Computed properties of Sc2Ti2Ir3 (R-3m)

This crystal was derived from Sc2Hf2Ir3 (R-3m) by replacing Hf by Ti.

GPAW relaxed the cell in PBEsol, with GPAW's PBE PAW data sets, plane waves to 550 eV, Gaussian smearing of 0.1 eV. A copy was also relaxed with the machine-learned potential PET-MAD-S 1.6 and r2SCAN (VASP).

Computing times, on virtual CPUs of a shared Intel Xeon server
Method | k-points | One run
PBEsol (GPAW) | 11×11×11 | 11 min on 8 CPUs
r2SCAN (VASP) | 11×11×11 | not given
PET-MAD-S 1.6 | n/a | under 1 s on 1 CPU
PBEsol+DMFT (w2dynamics) | 10×10×10 | not given
One run is the wall time to compute the 7-atom cell from scratch, at fixed geometry with those k-points, plus any analysis of its bands, orbitals and charges, which differs between methods. DMFT's k-points and times are for primitive cells, which can have fewer atoms, and one run covers its bands and all the iterations of its loop.

The density of states is a broadened average over interpolated bands, and can be 20% or more from the value at the Fermi level itself. The k-mesh alone can make changes of about 3% in the density of states, so its trend here is hardly resolved.

The crystal is trigonal (R-3m). Its primitive cell in fractional coordinates:
a, b, c = 4.348, 4.348, 7.734 Å; α, β, γ = 90°, 106.32°, 120°
Sc 0.7447 0.8724 0.6171
Sc 0.2553 0.1276 0.3829
Ti 0.2434 0.6217 0.8651
Ti 0.7566 0.3783 0.1349
Ir 0 0 0
Ir 0.4843 0.7422 0.2265
Ir 0.5157 0.2578 0.7735

Property | PBEsol | PET-MAD-S 1.6 | r2SCAN
Formation energy (eV/atom) | −0.835 | −0.976 | n/a
Volume per atom (Å³) | 17.11 | 17.51 | 17.54
Bulk modulus (GPa) | n/a | 138 | n/a
Density of states at E_F (states/eV per atom) | 0.47 | n/a | 0.37

It has no band gap in PBEsol. Dynamical mean-field theory (PBEsol+DMFT in w2dynamics; U = 3.7 eV and J = 0.57 eV on Ti d) describes the paramagnet at 600 K. Such results depend on U and J. The paramagnet is a Fermi liquid. It has a mass enhancement of 1.1 and no large unscreened d moment.

At 0 K, PET-MAD-S 1.6 finds no imaginary vibration in a supercell of 28 atoms.